Relaxed structures: RbAlSiO4

A uniaxial stress strained RbAlSiO4 along [11-20]. Positive strain is tensile. The atoms and the rest of the lattice relaxed, so that the only stress is the imposed one.

RbAlSiO4 (P63), -3% uniaxial strain along [11-20], relaxed in PBE (VASP):
{"group": "P2_1", "cell": {"a": 5.177, "b": 8.93, "c": 5.328, "beta": 119.06}, "sites": [["Al", "2a", 0.3397, 0.0508, 0.6688], ["O", "2a", 0.001, 0.4864, 0.6065], ["O", "2a", 0.3353, 0.2477, 0.6713], ["O", "2a", 0.3857, 0.4926, 0.4122], ["O", "2a", 0.4187, 0.9901, 0.0136], ["Rb", "2a", 0.0065, 0.2418, 0.0144], ["Si", "2a", 0.3283, 0.4311, 0.67]]}

RbAlSiO4 (P63), -1.5% uniaxial strain along [11-20], relaxed in PBE (VASP):
{"group": "P2_1", "cell": {"a": 5.258, "b": 8.914, "c": 5.332, "beta": 119.53}, "sites": [["Al", "2a", 0.3362, 0.0504, 0.6678], ["O", "2a", 0.0081, 0.4884, 0.6023], ["O", "2a", 0.3344, 0.2477, 0.6693], ["O", "2a", 0.3946, 0.491, 0.4142], ["O", "2a", 0.4167, 0.99, 0.0136], ["Rb", "2a", 0.0033, 0.2418, 0.0073], ["Si", "2a", 0.3313, 0.4313, 0.6685]]}

RbAlSiO4 (P63), +1.5% uniaxial strain along [11-20], relaxed in PBE (VASP):
{"group": "P2_1", "cell": {"a": 5.345, "b": 8.878, "c": 5.346, "beta": 119.11}, "sites": [["Al", "2a", 0.3352, 0.5497, 0.669], ["O", "2a", 0.0083, 0.9887, 0.5903], ["O", "2a", 0.3315, 0.7475, 0.6678], ["O", "2a", 0.4022, 0.9901, 0.417], ["O", "2a", 0.4269, 0.4911, 0.0183], ["Rb", "2a", 0.0039, 0.2419, 0.9966], ["Si", "2a", 0.3294, 0.9317, 0.6652]]}

RbAlSiO4 (P63), +3% uniaxial strain along [11-20], relaxed in PBE (VASP):
{"group": "P2_1", "cell": {"a": 5.354, "b": 8.86, "c": 5.354, "beta": 118.22}, "sites": [["Al", "2a", 0.3366, 0.5493, 0.671], ["O", "2a", 0.0036, 0.9877, 0.5839], ["O", "2a", 0.3292, 0.7474, 0.6692], ["O", "2a", 0.4028, 0.9903, 0.4189], ["O", "2a", 0.4371, 0.492, 0.0219], ["Rb", "2a", 0.008, 0.242, 0.9932], ["Si", "2a", 0.3258, 0.9319, 0.6644]]}

RbAlSiO4 (P63), +3% uniaxial strain along [11-20], other dimensions held, relaxed in PBE (VASP):
{"group": "P2_1", "cell": {"a": 5.378, "b": 8.9, "c": 5.378, "beta": 118.52}, "sites": [["Al", "2a", 0.3354, 0.5497, 0.6698], ["O", "2a", 0.0061, 0.9883, 0.582], ["O", "2a", 0.3298, 0.7475, 0.6689], ["O", "2a", 0.4086, 0.99, 0.424], ["O", "2a", 0.4376, 0.4911, 0.0196], ["Rb", "2a", 0.0068, 0.2425, 0.9942], ["Si", "2a", 0.3276, 0.9316, 0.6653]]}
